Mg7Zn (Fm-3m)

Mg7Zn was built from Mg7In (Fm-3m) by replacing In by Zn.

How was it computed?
Structure relaxed by r2SCAN in a DFT program. Relaxed separately: PBEsol, r2SCAN+D3(BJ)+SOC and the machine-learned potential PET-MAD-S 1.6.

Computing times, on virtual CPUs of a shared Intel Xeon server
Method | k-points | One run
r2SCAN | 7×7×7 | 47 s on 1 CPU
PBEsol | 7×7×7 | 25 s on 1 CPU
r2SCAN+D3(BJ)+SOC | 7×7×7 | 75 s on 1 CPU
HSE06 | 6×6×6 | 85 s on 4 CPUs
PET-MAD-S 1.6 | n/a | under 1 s on 1 CPU
One run is the wall time to compute the 8-atom cell from scratch, at fixed geometry with those k-points, plus any analysis of its bands, orbitals and charges, which differs between methods.

The resistivity is only the part that phonons cause in a perfect, ordered crystal, by the Boltzmann equation with harmonic phonons and no thermal expansion. In tests, half of 74 compounds measured 1.1 to 2 times r2SCAN's value, or 1.2 to 2.1 times PBEsol's, in part from their defects. A quarter measured more, carbides often several times as much, and a few about a third less than was computed. The density of states is a broadened average over interpolated bands, and can be 20% or more from the value at the Fermi level itself. A review of the runs doubts the density of states, as the k-mesh, or the interpolation on it, may be too coarse.

Where are the atoms?
Cubic, Fm-3m (No. 225), with a = 8.815 Å
Mg 4a (0, 0, 0), 24d (0, 1/4, 1/4)
Zn 4b (0, 0, 1/2)

What does the calculation predict?
Property | r2SCAN | PBEsol | r2SCAN+D3(BJ)+SOC | PET-MAD-S 1.6
Formation energy (eV/atom) | 0.024 | 0.018 | 0.026 | 0.009
Volume per atom (Å³) | 21.40 | 21.33 | 20.84 | 21.51
Resistivity from phonons at 300 K (mean over directions), in μΩ cm | 5.99 | 5.74 | n/a | n/a
Bulk modulus (GPa) | n/a | 39 | n/a | 40
Density of states at E_F (states/eV per atom) | 0.43 | 0.46 | 0.43 | n/a
Highest phonon at Γ (cm⁻¹) | n/a | 276 | n/a | 287

It has no band gap in r2SCAN, and the states at the Fermi level are mainly Mg p and Mg s. It has none in HSE06 either.

What is known of its stability?
At 0 K, r2SCAN finds no imaginary vibration in a supercell of 64 atoms. In r2SCAN it is unstable against its elements.